Relaxed structures from a DFT study of H on P's site in BP (F-43m)

They can include metastable forms and reference structures, such as a clean host or a free molecule. Learned potentials proposed many of the starting structures, and made any amorphous part.

A periodic cell (B27HP26, charge +2), relaxed in r2SCAN:
54
Lattice="-6.8043 0 6.8043 0 6.8043 6.8043 -6.8043 6.8043 0" pbc="T T T"
B -2.266 0.008 2.265
B -4.531 2.271 2.272
B -6.794 4.536 2.265
B -2.265 4.539 2.289
B -0.205 2.494 2.477
B -4.316 6.601 2.473
P -3.399 3.404 3.401
P -5.687 5.672 3.408
P -7.936 7.921 3.409
B -9.065 4.541 4.537
B -4.51 4.536 4.548
B -0.011 4.544 4.547
B -2.257 6.79 4.549
B -2.269 2.296 4.55
B -6.785 6.823 4.554
B -4.537 9.072 4.559
P -5.693 3.409 5.669
P -7.933 5.676 5.661
P -3.401 5.678 5.68
P -10.2 7.914 5.67
P -5.662 7.947 5.684
P -7.929 10.208 5.68
B -4.364 2.442 6.641
B -2.258 4.546 6.8
B -6.792 4.561 6.815
B -9.048 6.816 6.815
B -4.528 6.814 6.816
B -6.795 9.079 6.816
B -2.269 9.067 6.804
B -4.54 11.336 6.802
H -12.866 7.531 7.486
P -7.939 3.416 7.9
P -10.193 5.669 7.9
P -5.663 5.686 7.939
P -7.923 7.944 7.94
P -3.395 7.948 7.94
P -5.66 10.211 7.94
P -10.202 10.21 7.985
P -7.923 12.488 7.954
B -4.536 4.561 9.078
B -6.796 6.812 9.079
B -9.046 9.072 9.079
P -7.93 5.677 10.202
P -5.662 7.945 10.204
P -10.193 7.977 10.215
P -12.436 10.22 10.214
P -7.925 10.216 10.207
P -10.194 12.486 10.206
B -4.539 6.803 11.336
B -6.801 9.069 11.336
P -7.928 7.948 12.474
P -10.195 10.214 12.472
P -12.465 12.478 12.472
B -6.808 6.792 13.583

A periodic cell (B27HP26), relaxed in r2SCAN:
54
Lattice="-6.8043 0 6.8043 0 6.8043 6.8043 -6.8043 6.8043 0" pbc="T T T"
B -2.292 2.291 0.001
B -4.545 4.557 0.018
B -2.287 0.023 2.272
B -4.548 2.287 2.274
B -0.113 2.39 2.334
B -6.805 4.557 2.278
B -4.495 6.765 2.311
P -3.409 3.416 3.4
P -5.662 5.684 3.4
P -7.927 7.943 3.373
B -4.553 0.022 4.538
B -6.822 2.291 4.531
B -2.276 2.282 4.54
B -9.088 4.558 4.538
B -4.552 4.551 4.538
B -6.806 6.818 4.532
B -4.547 9.079 4.532
P -5.7 3.424 5.665
P -7.957 5.698 5.661
P -3.415 5.686 5.667
P -10.237 7.94 5.688
P -5.683 7.955 5.662
P -7.943 10.216 5.669
B -4.48 2.396 6.701
B -0.13 6.741 6.691
B -6.822 4.566 6.805
B -2.279 4.551 6.803
B -9.09 6.816 6.823
B -4.549 6.823 6.805
B -6.813 9.086 6.811
P -7.948 3.418 7.924
P -5.685 5.691 7.932
P -7.952 7.956 7.935
P -3.418 7.958 7.932
P -5.683 10.224 7.936
P -10.211 5.678 7.957
P -10.241 10.208 7.958
P -7.934 12.513 7.959
H -11.984 7.455 8.402
B -9.075 4.543 9.069
B -4.553 4.561 9.077
B -6.818 6.821 9.077
B -9.089 9.079 9.081
P -7.946 5.68 10.204
P -10.217 7.937 10.204
P -5.686 7.959 10.202
P -12.477 10.204 10.179
P -7.957 10.229 10.195
P -10.222 12.496 10.202
B -6.812 4.548 11.343
B -9.085 6.822 11.34
P -7.956 7.975 12.468
P -10.228 10.229 12.464
P -12.472 12.506 12.489

A periodic cell (B27HP26, charge -2), relaxed in r2SCAN:
54
Lattice="-6.8043 0 6.8043 0 6.8043 6.8043 -6.8043 6.8043 0" pbc="T T T"
B -2.261 0.025 2.274
B -4.546 2.285 2.267
B -6.807 4.571 2.268
B -4.529 6.795 2.32
B -0.089 2.364 2.354
P -3.402 3.416 3.394
P -5.671 5.691 3.41
P -7.918 7.993 3.374
B -2.274 2.254 4.529
B -4.56 4.546 4.533
B -9.089 4.558 4.536
B -6.825 6.825 4.54
P -5.688 3.406 5.667
P -7.955 5.69 5.674
P -3.411 5.685 5.662
P -10.247 7.948 5.67
P -5.681 7.955 5.662
P -7.943 10.218 5.651
B -4.521 2.327 6.703
B -9.066 2.293 6.814
B -6.826 4.538 6.814
B -2.272 4.548 6.81
B -11.352 4.572 6.815
B -9.105 6.82 6.815
B -4.546 6.82 6.806
B -6.818 9.089 6.806
P -5.681 5.676 7.931
P -7.958 7.954 7.93
P -3.401 7.954 7.931
P -10.272 10.175 7.934
P -5.681 10.23 7.931
P -7.9 12.545 7.931
P -7.916 3.386 7.979
P -10.236 5.703 7.964
H -12.063 7.514 8.519
B -9.082 4.553 9.047
B -4.557 4.535 9.081
B -6.818 6.819 9.072
B -9.1 9.081 9.073
P -7.947 5.674 10.198
P -10.225 7.945 10.209
P -5.68 7.954 10.193
P -12.528 10.191 10.178
P -7.956 10.231 10.184
P -10.216 12.488 10.182
B -9.081 6.835 11.334
B -4.542 6.816 11.334
B -11.355 9.099 11.341
B -6.822 9.094 11.324
B -13.586 11.349 11.33
P -7.935 7.958 12.472
P -10.22 10.226 12.477
P -12.48 12.515 12.471
B -6.856 6.786 13.501

A periodic cell (B27HP26, charge -2, atomic moments summing to 1 μB), relaxed in r2SCAN:
54
Lattice="-6.8043 0 6.8043 0 6.8043 6.8043 -6.8043 6.8043 0" pbc="T T T"
B -2.266 0.01 2.268
B -4.541 2.278 2.264
B -0.068 2.344 2.304
B -6.81 4.556 2.266
B -4.508 6.778 2.294
P -3.398 3.41 3.392
P -5.658 5.68 3.386
P -7.914 7.969 3.353
B -4.545 0.014 4.547
B -6.811 2.28 4.544
B -4.56 4.546 4.528
B -9.082 4.551 4.534
B -6.808 6.817 4.517
B -9.069 9.052 4.525
P -7.941 10.216 5.65
P -5.661 3.399 5.676
P -7.943 5.689 5.659
P -3.403 5.674 5.657
P -5.677 7.949 5.652
P -10.238 7.964 5.682
B -4.477 2.365 6.722
B -0.094 6.747 6.718
B -9.071 2.281 6.799
B -6.811 4.539 6.799
B -11.349 4.56 6.804
B -9.091 6.817 6.804
B -4.541 6.814 6.795
B -6.811 9.084 6.798
B -9.073 11.347 6.824
P -7.92 3.389 7.945
P -10.216 5.684 7.946
P -5.674 5.675 7.925
P -7.949 7.95 7.927
P -3.403 7.947 7.925
P -10.237 10.199 7.918
P -5.677 10.222 7.927
P -7.925 12.51 7.92
H -12.006 7.464 8.414
B -9.073 4.54 9.043
B -4.541 4.539 9.072
B -6.809 6.814 9.068
B -9.088 9.083 9.069
P -7.942 5.67 10.194
P -10.214 7.934 10.188
P -5.677 7.95 10.202
P -12.502 10.189 10.158
P -7.945 10.217 10.196
P -10.216 12.49 10.195
B -9.08 6.831 11.33
B -11.35 9.082 11.32
B -13.582 11.343 11.33
P -7.934 7.936 12.477
P -10.22 10.216 12.463
P -12.495 12.51 12.485

A periodic cell (B27HP26, charge -1, atomic moments summing to 0.5 μB), relaxed in r2SCAN:
54
Lattice="-6.8043 0 6.8043 0 6.8043 6.8043 -6.8043 6.8043 0" pbc="T T T"
B -2.267 0.011 2.268
B -4.544 2.278 2.27
B -6.807 4.557 2.275
B -4.517 6.778 2.319
B -0.099 2.384 2.354
P -3.407 3.412 3.399
P -5.663 5.677 3.407
P -7.926 7.951 3.377
B -4.544 0.01 4.54
B -6.82 2.283 4.536
B -2.268 2.268 4.534
B -4.553 4.547 4.541
B -9.084 4.551 4.539
B -6.808 6.815 4.538
P -5.686 3.411 5.667
P -7.953 5.69 5.67
P -3.406 5.68 5.667
P -5.677 7.95 5.668
P -10.236 7.951 5.678
P -7.941 10.217 5.665
B -4.494 2.363 6.714
B -0.075 6.753 6.707
B -9.073 2.279 6.807
B -6.816 4.55 6.809
B -2.272 4.546 6.811
B -11.35 4.557 6.814
B -9.096 6.819 6.817
B -4.542 6.814 6.808
B -6.813 9.084 6.81
P -7.94 3.409 7.944
P -5.679 5.681 7.935
P -3.404 7.95 7.933
P -7.953 7.952 7.936
P -10.243 10.196 7.942
P -5.679 10.223 7.936
P -7.916 12.512 7.935
P -10.225 5.688 7.956
H -12.03 7.471 8.464
B -4.547 4.544 9.077
B -9.082 4.551 9.062
B -6.816 6.816 9.077
B -9.092 9.077 9.08
P -7.946 5.678 10.206
P -10.215 7.932 10.207
P -5.68 7.952 10.204
P -12.489 10.208 10.192
P -7.951 10.222 10.196
P -10.214 12.489 10.198
B -6.795 4.544 11.34
B -9.082 6.829 11.342
B -11.347 9.081 11.34
P -7.935 7.946 12.476
P -10.217 10.22 12.474
P -12.485 12.497 12.476

A periodic cell (B27HP26, charge +1, atomic moments summing to 0.5 μB), relaxed in r2SCAN:
54
Lattice="-6.8043 0 6.8043 0 6.8043 6.8043 -6.8043 6.8043 0" pbc="T T T"
B -4.536 4.534 0.001
B -6.796 6.795 0.01
B -2.265 0.006 2.271
B -4.533 2.269 2.27
B -0.155 2.444 2.412
B -4.327 6.6 2.458
P -3.396 3.402 3.392
P -5.689 5.673 3.399
P -7.928 7.939 3.384
B -4.535 0.006 4.54
B -6.798 2.267 4.542
B -2.255 2.291 4.538
B -9.068 4.543 4.539
B -4.507 4.542 4.54
B -6.794 6.827 4.54
B -4.545 9.08 4.542
B -2.243 6.802 4.56
P -5.684 3.415 5.667
P -7.931 5.68 5.661
P -3.395 5.681 5.678
P -10.203 7.928 5.669
P -5.664 7.946 5.671
P -7.925 10.216 5.672
B -4.364 2.446 6.639
B -9.068 2.274 6.811
B -6.8 4.554 6.815
B -9.056 6.818 6.812
B -4.532 6.815 6.813
B -6.797 9.079 6.81
B -9.054 11.355 6.805
H -12.903 7.482 7.558
P -7.939 3.413 7.927
P -10.196 5.669 7.909
P -5.665 5.681 7.938
P -7.926 7.944 7.937
P -3.394 7.945 7.937
P -5.662 10.208 7.936
P -7.929 12.484 7.949
P -10.203 10.217 7.968
B -9.064 4.545 9.087
B -4.541 4.552 9.082
B -6.796 6.813 9.08
B -9.056 9.072 9.074
B -6.8 11.336 9.07
P -7.925 5.678 10.209
P -5.663 7.945 10.207
P -10.194 7.966 10.214
P -12.474 10.222 10.209
P -7.93 10.21 10.21
P -10.202 12.484 10.206
B -13.598 11.367 11.365
P -7.919 7.949 12.494
P -10.199 10.21 12.47
P -12.465 12.491 12.486

A periodic cell (B64HP63, charge +1, atomic moments summing to 0.4 μB), relaxed in r2SCAN:
128
Lattice="-9.0723 0 9.0723 0 9.0723 9.0723 -9.0723 9.0723 0" pbc="T T T"
B -4.536 4.534 0.002
B -2.275 4.542 2.278
B -4.529 6.797 2.277
B -0.152 2.433 2.435
B -6.639 8.925 2.434
P -3.404 3.401 3.4
P -5.672 5.67 3.401
P -7.956 7.943 3.4
P -10.203 10.185 3.4
B -2.273 2.279 4.545
B -4.536 4.534 4.537
B -11.339 6.805 4.537
B -6.796 6.797 4.544
B -2.266 6.804 4.539
B -9.066 9.076 4.547
B -6.803 11.337 4.55
B -0.003 4.547 4.552
B -4.523 9.068 4.551
P -5.673 3.399 5.668
P -7.944 5.672 5.67
P -3.402 5.67 5.668
P -10.206 7.94 5.672
P -5.669 7.94 5.673
P -12.473 10.2 5.67
P -7.937 10.208 5.678
P -10.204 12.476 5.675
B -4.529 2.276 6.799
B -11.34 4.534 6.807
B -6.797 4.54 6.798
B -13.608 6.804 6.806
B -9.071 6.804 6.807
B -4.534 6.801 6.806
B -11.337 9.072 6.808
B -6.802 9.071 6.808
B -2.272 9.073 6.802
B -9.07 11.34 6.808
B -4.535 11.338 6.808
B -11.341 13.609 6.807
B -6.803 13.608 6.809
B -9.073 15.874 6.804
P -7.96 3.399 7.94
P -10.206 5.672 7.937
P -5.672 5.671 7.942
P -12.472 7.939 7.938
P -7.937 7.94 7.94
P -3.401 7.939 7.939
P -14.745 10.183 7.943
P -10.204 10.208 7.94
P -5.669 10.207 7.941
P -12.472 12.473 7.942
P -7.937 12.476 7.941
P -10.206 14.743 7.939
B -6.636 2.433 8.919
B -0.028 9.053 9.045
B -9.069 4.543 9.078
B -4.525 4.544 9.07
B -11.338 6.804 9.073
B -6.804 6.804 9.075
B -13.598 9.074 9.079
B -9.072 9.07 9.075
B -4.537 9.069 9.073
B -11.337 11.338 9.076
B -6.804 11.339 9.074
B -2.272 11.328 9.069
B -9.072 13.607 9.074
B -11.341 15.873 9.074
B -6.814 15.875 9.07
H -17.477 9.763 9.743
P -10.207 3.399 10.187
P -12.473 5.672 10.201
P -7.938 5.674 10.209
P -14.746 7.942 10.189
P -10.206 7.939 10.208
P -5.67 7.94 10.208
P -12.469 10.207 10.21
P -7.937 10.207 10.207
P -3.403 10.206 10.207
P -14.737 12.478 10.233
P -10.203 12.476 10.208
P -5.67 12.475 10.207
P -12.472 14.746 10.211
P -7.938 14.744 10.207
P -10.206 17.013 10.198
B -6.806 4.544 11.343
B -9.072 6.804 11.343
B -11.337 9.069 11.344
B -6.805 9.07 11.342
B -2.27 9.067 11.331
B -13.595 11.335 11.345
B -9.071 11.338 11.342
B -4.536 11.338 11.339
B -11.337 13.607 11.341
B -6.804 13.607 11.339
B -13.608 15.876 11.342
B -9.075 15.876 11.331
P -10.204 5.671 12.476
P -12.473 7.941 12.476
P -7.938 7.939 12.476
P -14.734 10.223 12.486
P -10.205 10.207 12.476
P -5.67 10.208 12.472
P -16.991 12.479 12.484
P -12.469 12.478 12.48
P -7.937 12.476 12.472
P -14.74 14.746 12.479
P -10.205 14.746 12.475
P -12.473 17.013 12.474
B -9.072 9.07 13.609
B -4.536 9.071 13.608
B -11.337 11.337 13.612
B -6.806 11.336 13.607
B -13.607 13.607 13.612
B -9.072 13.605 13.608
B -15.875 15.878 13.611
P -10.205 7.94 14.745
P -12.47 10.208 14.748
P -7.938 10.207 14.742
P -14.74 12.478 14.748
P -10.205 12.476 14.745
P -17.005 14.748 14.749
P -12.472 14.745 14.744
P -14.74 17.014 14.744
B -6.815 9.065 15.875
B -9.078 11.326 15.875
P -10.211 10.196 17.009
P -12.474 12.475 17.012
P -14.741 14.746 17.014
P -17.021 17.012 17.012

A periodic cell (B64HP63, charge +2), relaxed in r2SCAN:
128
Lattice="-9.0723 0 9.0723 0 9.0723 9.0723 -9.0723 9.0723 0" pbc="T T T"
B -2.284 4.548 2.287
B -4.524 6.789 2.286
B -0.207 2.466 2.471
B -6.606 8.867 2.469
P -3.41 3.399 3.402
P -5.673 5.663 3.401
P -7.965 7.926 3.409
P -10.221 10.179 3.41
B -4.536 4.537 4.537
B -0.019 4.548 4.549
B -2.27 6.804 4.543
B -4.524 9.056 4.549
B -2.286 2.283 4.552
B -6.789 6.788 4.552
B -9.068 9.077 4.552
B -6.812 11.333 4.553
P -5.671 3.4 5.664
P -7.95 5.665 5.67
P -3.405 5.67 5.674
P -10.212 7.931 5.674
P -5.674 7.941 5.677
P -12.479 10.193 5.67
P -7.941 10.204 5.683
P -10.207 12.472 5.676
B -4.524 2.284 6.79
B -6.787 4.548 6.791
B -2.267 4.541 6.805
B -9.072 6.803 6.807
B -4.534 6.809 6.806
B -0.004 6.806 6.806
B -11.341 9.072 6.806
B -6.806 9.072 6.812
B -2.268 9.069 6.805
B -9.075 11.341 6.811
B -4.539 11.336 6.806
B -6.81 13.606 6.805
P -7.966 3.406 7.927
P -10.211 5.67 7.937
P -5.67 5.676 7.938
P -12.471 7.931 7.936
P -7.942 7.937 7.941
P -3.4 7.941 7.942
P -14.738 10.178 7.926
P -10.208 10.203 7.94
P -5.672 10.207 7.942
P -12.47 12.474 7.937
P -7.939 12.474 7.941
P -10.205 14.746 7.941
B -6.604 2.467 8.866
B -9.066 4.548 9.08
B -4.524 4.549 9.054
B -11.339 6.803 9.077
B -6.803 6.808 9.072
B -2.268 6.806 9.07
B -13.596 9.077 9.078
B -9.072 9.073 9.074
B -4.54 9.07 9.072
B -0.012 9.064 9.062
B -11.337 11.343 9.07
B -6.808 11.339 9.073
B -2.279 11.328 9.07
B -9.076 13.607 9.071
B -4.54 13.603 9.071
B -6.815 15.866 9.068
H -17.436 9.79 9.777
P -10.218 3.406 10.182
P -12.478 5.665 10.198
P -7.94 5.683 10.206
P -14.739 7.928 10.182
P -10.206 7.938 10.206
P -5.671 7.939 10.208
P -12.463 10.204 10.203
P -7.94 10.206 10.208
P -3.412 10.205 10.208
P -14.738 12.48 10.234
P -10.207 12.474 10.207
P -5.673 12.472 10.206
P -12.471 14.746 10.211
P -7.939 14.735 10.206
P -10.202 17.015 10.21
B -6.811 4.552 11.335
B -9.073 6.809 11.344
B -4.538 6.804 11.337
B -11.335 9.072 11.341
B -6.807 9.072 11.339
B -2.282 9.066 11.332
B -13.593 11.332 11.333
B -9.074 11.34 11.338
B -4.544 11.338 11.342
B -11.342 13.607 11.337
B -6.808 13.602 11.34
B -9.078 15.865 11.332
P -10.208 5.677 12.475
P -12.468 7.938 12.474
P -7.937 7.941 12.476
P -14.737 10.232 12.481
P -10.203 10.206 12.474
P -5.674 10.202 12.475
P -16.983 12.48 12.48
P -12.47 12.475 12.477
P -7.942 12.471 12.475
P -14.74 14.747 12.478
P -10.21 14.738 12.476
P -12.478 17.004 12.477
B -6.81 6.803 13.607
B -9.075 9.07 13.607
B -4.54 9.068 13.606
B -11.341 11.335 13.606
B -6.805 11.34 13.605
B -13.611 13.605 13.607
B -9.076 13.604 13.606
B -11.343 15.872 13.609
P -10.205 7.939 14.745
P -12.472 10.211 14.747
P -7.937 10.204 14.735
P -14.741 12.476 14.749
P -10.21 12.472 14.74
P -17.008 14.745 14.748
P -12.477 14.738 14.745
P -14.742 17.004 14.739
B -6.814 9.065 15.864
B -9.076 11.328 15.865
B -11.341 13.604 15.877
B -13.612 15.874 15.877
P -10.203 10.207 17.014
P -12.477 12.472 17.009
P -14.743 14.737 17.009
P -17.01 17.016 17.015

A periodic cell (B64HP63), relaxed in r2SCAN:
128
Lattice="-9.0723 0 9.0723 0 9.0723 9.0723 -9.0723 9.0723 0" pbc="T T T"
B -4.538 4.538 0.001
B -6.799 6.809 0.016
B -2.271 0.001 2.268
B -4.535 2.268 2.27
B -0.112 2.379 2.333
B -6.801 4.534 2.272
B -9.058 6.81 2.274
B -4.52 6.788 2.274
B -6.732 9.003 2.341
P -3.395 3.398 3.401
P -5.664 5.663 3.41
P -7.915 7.919 3.423
P -10.184 10.193 3.378
B -4.537 0 4.537
B -6.803 2.268 4.537
B -9.072 4.538 4.535
B -4.531 4.528 4.542
B -11.34 6.805 4.536
B -2.259 6.799 4.542
B -9.058 9.067 4.532
B -11.336 11.336 4.535
B -6.798 11.325 4.532
B -9.067 13.603 4.534
B -6.8 6.788 4.554
B -4.518 9.067 4.556
P -5.672 3.398 5.678
P -7.939 5.666 5.674
P -3.397 5.665 5.676
P -10.206 7.941 5.668
P -5.663 7.931 5.679
P -12.475 10.202 5.672
P -7.936 10.203 5.671
P -10.2 12.468 5.668
B -11.342 4.538 6.803
B -6.81 4.539 6.802
B -13.61 6.806 6.806
B -9.072 6.806 6.802
B -4.531 6.799 6.814
B -11.341 9.071 6.806
B -6.801 9.069 6.808
B -13.612 11.337 6.811
B -9.069 11.337 6.806
B -4.539 11.34 6.803
B -11.336 13.604 6.808
B -6.803 13.608 6.806
B -9.068 15.88 6.811
P -7.957 3.402 7.939
P -10.21 5.675 7.935
P -5.672 5.663 7.943
P -12.478 7.941 7.94
P -7.939 7.937 7.94
P -3.395 7.94 7.944
P -10.207 10.206 7.939
P -5.669 10.206 7.94
P -12.477 12.469 7.944
P -7.938 12.474 7.94
P -10.201 14.744 7.944
P -14.768 10.192 7.961
B -6.74 2.379 8.962
B -0.111 9.009 8.962
B -9.076 4.547 9.07
B -11.343 6.806 9.073
B -6.803 6.804 9.073
B -13.614 9.067 9.088
B -9.072 9.072 9.073
B -4.535 9.072 9.074
B -11.341 11.338 9.076
B -6.804 11.34 9.074
B -2.278 11.345 9.07
B -13.611 13.603 9.078
B -9.069 13.609 9.077
B -11.336 15.878 9.077
P -10.207 3.403 10.19
P -12.472 5.667 10.207
P -7.94 5.672 10.206
P -14.723 7.919 10.231
P -10.206 7.937 10.206
P -5.67 7.938 10.206
P -12.475 10.203 10.21
P -7.938 10.206 10.207
P -3.403 10.207 10.207
P -14.767 12.453 10.222
P -10.207 12.475 10.208
P -5.669 12.473 10.207
P -12.474 14.741 10.213
P -7.935 14.743 10.211
P -10.185 17.034 10.22
H -16.483 9.689 10.735
B -11.345 4.54 11.335
B -6.806 4.541 11.339
B -9.072 6.804 11.342
B -4.537 6.805 11.341
B -11.338 9.069 11.344
B -6.804 9.073 11.341
B -13.614 11.325 11.347
B -9.072 11.341 11.341
B -11.34 13.608 11.343
P -16.995 12.452 12.45
P -10.202 5.663 12.473
P -12.466 7.931 12.482
P -7.938 7.939 12.474
P -14.721 10.181 12.497
P -10.206 10.206 12.475
P -5.67 10.206 12.475
P -12.479 12.473 12.472
P -7.938 12.474 12.476
P -14.742 14.744 12.476
P -10.205 14.746 12.473
P -12.475 17.01 12.476
B -6.805 6.805 13.609
B -9.072 9.072 13.609
B -11.342 11.341 13.606
B -13.61 13.608 13.608
P -12.47 10.208 14.747
P -7.939 10.207 14.741
P -14.746 12.473 14.74
P -10.21 12.477 14.738
P -17.006 14.742 14.744
P -12.476 14.743 14.742
P -14.742 17.01 14.743
P -10.201 7.941 14.75
B -11.343 9.079 15.875
B -6.805 9.074 15.873
B -9.076 11.345 15.867
P -10.206 10.225 17.011
P -12.48 12.477 17.008
P -14.745 14.746 17.013
P -16.995 17.036 17.034

A periodic cell (B64HP63, charge -1, atomic moments summing to 0.5 μB), relaxed in r2SCAN:
128
Lattice="-9.0723 0 9.0723 0 9.0723 9.0723 -9.0723 9.0723 0" pbc="T T T"
B -4.53 2.268 2.267
B -6.803 4.537 2.268
B -9.063 6.811 2.27
B -6.77 9.027 2.314
B -11.326 9.079 2.263
B -0.091 2.388 2.361
P -3.393 3.4 3.401
P -5.667 5.667 3.405
P -7.923 7.928 3.412
P -10.183 10.212 3.385
B -4.532 0.001 4.534
B -6.803 2.268 4.537
B -9.073 4.539 4.534
B -4.533 4.531 4.538
B -11.338 6.807 4.534
B -6.806 6.796 4.545
B -9.064 9.072 4.531
B -11.336 11.33 4.537
P -5.671 3.399 5.676
P -7.937 5.67 5.67
P -3.398 5.667 5.673
P -10.205 7.944 5.666
P -5.667 7.935 5.673
P -12.474 10.208 5.67
P -7.936 10.206 5.667
P -10.202 12.473 5.666
B -6.805 0 6.804
B -9.074 2.272 6.802
B -11.34 4.539 6.803
B -6.816 4.541 6.8
B -13.608 6.807 6.803
B -9.073 6.807 6.802
B -4.532 6.803 6.81
B -11.342 9.073 6.804
B -6.802 9.073 6.805
B -13.612 11.329 6.808
B -9.07 11.34 6.804
B -11.338 13.605 6.808
P -7.943 3.399 7.941
P -10.206 5.672 7.938
P -5.671 5.664 7.941
P -12.48 7.944 7.94
P -7.937 7.938 7.938
P -3.393 7.94 7.941
P -10.207 10.208 7.938
P -5.667 10.207 7.939
P -12.481 12.47 7.941
P -7.937 12.475 7.938
P -10.202 14.746 7.94
P -14.767 10.206 7.955
B -6.741 2.365 8.976
B -0.092 8.98 8.952
B -11.33 2.269 9.073
B -13.607 4.538 9.071
B -9.074 4.539 9.071
B -15.874 6.81 9.077
B -11.343 6.808 9.071
B -6.803 6.805 9.073
B -13.62 9.072 9.08
B -9.072 9.074 9.072
B -4.53 9.075 9.073
B -11.343 11.34 9.074
B -6.802 11.342 9.072
B -13.612 13.605 9.084
B -9.07 13.61 9.074
B -11.335 15.877 9.084
P -10.194 3.4 10.208
P -12.475 5.672 10.208
P -7.938 5.669 10.205
P -14.742 7.934 10.222
P -10.206 7.939 10.206
P -5.666 7.939 10.205
P -12.481 10.206 10.207
P -7.937 10.206 10.206
P -3.392 10.208 10.205
P -14.767 12.457 10.207
P -10.207 12.475 10.205
P -5.667 12.474 10.206
P -12.474 14.741 10.205
P -7.936 14.746 10.206
P -10.182 17.029 10.201
H -16.548 9.706 10.708
B -11.342 4.542 11.328
B -6.805 4.537 11.341
B -13.605 6.8 11.336
B -9.071 6.805 11.34
B -11.342 9.073 11.34
B -6.801 9.073 11.34
B -13.619 11.334 11.342
B -9.072 11.342 11.34
B -11.342 13.61 11.341
B -13.604 15.879 11.341
P -10.202 5.665 12.473
P -12.474 7.936 12.476
P -7.937 7.939 12.474
P -14.742 10.192 12.479
P -10.206 10.207 12.474
P -5.667 10.208 12.474
P -17.011 12.471 12.467
P -12.48 12.473 12.469
P -7.937 12.474 12.474
P -14.742 14.743 12.471
P -10.204 14.746 12.469
P -12.465 17.016 12.469
B -11.335 6.804 13.609
B -6.802 6.805 13.608
B -13.605 9.077 13.613
B -9.071 9.074 13.609
B -15.875 11.337 13.603
B -11.343 11.343 13.605
B -18.131 13.612 13.613
B -13.609 13.61 13.607
P -10.202 7.939 14.747
P -12.475 10.206 14.74
P -7.938 10.207 14.744
P -14.743 12.473 14.739
P -10.206 12.475 14.74
P -17.008 14.743 14.742
P -12.474 14.744 14.74
P -14.742 17.013 14.742
B -11.343 9.085 15.871
B -13.606 11.343 15.876
B -15.874 13.61 15.876
B -18.13 15.873 15.873
P -10.195 10.206 17.012
P -12.469 12.474 17.012
P -14.743 14.745 17.011
P -17.011 17.018 17.014

A periodic cell (B64HP63, charge +1, atomic moments summing to 0.5 μB), relaxed in r2SCAN:
128
Lattice="-9.0723 0 9.0723 0 9.0723 9.0723 -9.0723 9.0723 0" pbc="T T T"
B -4.537 4.535 0
B -2.273 4.541 2.276
B -4.53 6.798 2.277
B -0.144 2.429 2.434
B -6.64 8.925 2.434
P -3.402 3.398 3.401
P -5.673 5.667 3.401
P -7.958 7.94 3.4
P -10.203 10.186 3.399
B -6.804 2.268 4.538
B -2.274 2.274 4.545
B -9.073 4.536 4.538
B -4.534 4.536 4.537
B -0.005 4.547 4.548
B -11.339 6.803 4.538
B -6.797 6.797 4.545
B -2.271 6.802 4.537
B -13.609 9.07 4.538
B -9.068 9.076 4.548
B -4.526 9.068 4.547
B -6.805 11.341 4.552
P -5.671 3.401 5.672
P -7.944 5.669 5.673
P -3.404 5.669 5.674
P -10.208 7.935 5.675
P -5.674 7.942 5.673
P -12.475 10.199 5.672
P -7.938 10.207 5.679
P -10.203 12.471 5.671
B -4.529 2.276 6.8
B -11.338 4.535 6.807
B -6.796 4.544 6.8
B -13.609 6.805 6.807
B -9.071 6.805 6.809
B -4.537 6.807 6.805
B -0.003 6.8 6.801
B -11.339 9.073 6.808
B -6.804 9.074 6.811
B -2.274 9.07 6.8
B -9.072 11.341 6.811
B -4.534 11.34 6.809
B -11.339 13.608 6.804
B -6.806 13.61 6.807
P -7.957 3.397 7.942
P -10.207 5.67 7.941
P -5.67 5.672 7.941
P -12.472 7.935 7.94
P -7.938 7.938 7.942
P -3.403 7.938 7.94
P -14.746 10.185 7.942
P -10.206 10.204 7.941
P -5.668 10.208 7.942
P -12.473 12.475 7.941
P -7.936 12.474 7.942
P -10.207 14.742 7.939
B -6.636 2.434 8.924
B -0.03 9.041 9.041
B -9.065 4.545 9.08
B -4.524 4.549 9.068
B -11.338 6.806 9.078
B -6.801 6.809 9.074
B -2.272 6.8 9.07
B -13.598 9.077 9.079
B -9.069 9.075 9.075
B -4.536 9.073 9.073
B -11.336 11.344 9.072
B -6.804 11.341 9.075
B -2.268 11.329 9.069
B -9.074 13.607 9.071
B -6.816 15.873 9.07
H -17.476 9.747 9.738
P -10.2 3.396 10.189
P -12.475 5.669 10.202
P -7.936 5.679 10.208
P -14.747 7.941 10.187
P -10.203 7.941 10.207
P -5.667 7.94 10.209
P -12.465 10.208 10.207
P -7.937 10.208 10.21
P -3.402 10.207 10.208
P -14.736 12.481 10.231
P -10.205 12.476 10.209
P -5.668 12.474 10.208
P -12.47 14.746 10.211
P -7.938 14.737 10.207
P -10.21 17.006 10.199
B -6.803 4.552 11.342
B -9.07 6.809 11.343
B -4.533 6.807 11.341
B -11.335 9.074 11.342
B -6.802 9.074 11.341
B -2.271 9.067 11.332
B -13.594 11.34 11.341
B -9.071 11.342 11.341
B -4.538 11.337 11.342
B -11.338 13.61 11.341
B -6.806 13.604 11.342
B -9.076 15.873 11.331
P -10.204 5.672 12.473
P -12.472 7.941 12.473
P -7.935 7.942 12.476
P -14.737 10.23 12.481
P -10.203 10.208 12.476
P -5.67 10.204 12.479
P -16.987 12.481 12.481
P -12.467 12.478 12.479
P -7.939 12.473 12.479
P -14.737 14.749 12.48
P -10.205 14.742 12.477
P -12.473 17.01 12.479
B -6.806 6.806 13.61
B -9.074 9.07 13.609
B -11.338 11.339 13.61
B -13.606 13.61 13.611
P -10.208 7.936 14.742
P -12.472 10.21 14.745
P -7.938 10.205 14.74
P -10.205 12.473 14.744
P -17.008 14.745 14.746
P -12.473 14.742 14.747
P -14.743 17.009 14.744
P -14.737 12.479 14.75
B -6.814 9.068 15.874
B -9.075 11.329 15.875
P -10.21 10.195 17.005
P -12.471 12.474 17.014
P -14.743 14.742 17.012
P -17.018 17.005 17.005
